Relaxed structures: ZrTiCu

Films of ZrTiCu were cut with (100) or (110) faces. Each has the bulk's composition, and bare surfaces. The in-plane lattice was held at the bulk's, and all atoms relaxed.

ZrTiCu (I4mm), relaxed in r2SCAN:
{"group": "I4mm", "cell": {"a": 3.077, "c": 10.906}, "sites": [["Cu", "2a", 0, 0, 0.3206], ["Ti", "2a", 0, 0, 0.6867], ["Zr", "2a", 0, 0, 0.0001]]}

The (100) surface of ZrTiCu (I4mm), 9.2 Å film, relaxed in r2SCAN:
18
Lattice="3.0774 0 0 0 10.9042 0 0 0 20.6266" pbc="T T F"
Cu 1.539 2.125 6.52
Zr 1.539 5.31 6.56
Ti 1.539 8.814 6.582
Zr 0 0.062 7.868
Cu 0 7.288 7.993
Ti 0 3.407 8.104
Ti 1.539 8.92 9.444
Zr 1.539 5.465 9.621
Cu 1.539 1.979 9.687
Cu 0 7.431 10.939
Zr 0 0.013 11.006
Ti 0 3.468 11.183
Ti 1.539 8.859 12.523
Cu 1.539 1.836 12.633
Zr 1.539 5.515 12.758
Ti 0 3.362 14.045
Cu 0 7.577 14.107
Zr 0 10.762 14.067

The (100) surface of ZrTiCu (I4mm), 9.2 Å film, relaxed in PBEsol:
18
Lattice="3.0507 0 0 0 10.7874 0 0 0 20.6266" pbc="T T F"
Cu 1.525 2.1 6.537
Zr 1.525 5.233 6.591
Ti 1.525 8.76 6.642
Zr 0 0.105 7.903
Cu 0 7.149 8.014
Ti 0 3.373 8.124
Ti 1.525 8.828 9.417
Zr 1.525 5.396 9.634
Cu 1.525 1.964 9.712
Cu 0 7.357 10.915
Zr 0 0.002 10.993
Ti 0 3.434 11.21
Ti 1.525 8.766 12.503
Cu 1.525 1.755 12.613
Zr 1.525 5.499 12.723
Ti 0 3.366 13.984
Zr 0 10.627 14.035
Cu 0 7.494 14.09

The (110) surface of ZrTiCu (I4mm), 8.6 Å film, relaxed in r2SCAN:
12
Lattice="4.3521 0 0 -2.176 5.4521 0 0 0 19.4714" pbc="T T F"
Zr 0 5.427 6.439
Ti 0 2.102 6.638
Cu 2.176 3.508 6.635
Ti 2.176 1.961 8.641
Zr 2.176 5.415 8.602
Cu 0 3.558 8.665
Ti 0 1.961 10.83
Cu 2.176 3.558 10.806
Zr 0 5.415 10.869
Ti 2.176 2.102 12.834
Cu 0 3.508 12.837
Zr 2.176 5.427 13.032

The (110) surface of ZrTiCu (I4mm), 8.6 Å film, relaxed in PBEsol:
12
Lattice="4.3143 0 0 -2.1571 5.3937 0 0 0 19.4714" pbc="T T F"
Zr 0 5.369 6.467
Cu 2.157 3.479 6.647
Ti 0 2.072 6.653
Ti 2.157 1.938 8.642
Zr 2.157 5.36 8.61
Cu 0 3.518 8.7
Ti 0 1.938 10.83
Cu 2.157 3.518 10.771
Zr 0 5.36 10.861
Ti 2.157 2.072 12.818
Cu 0 3.479 12.824
Zr 2.157 5.369 13.005
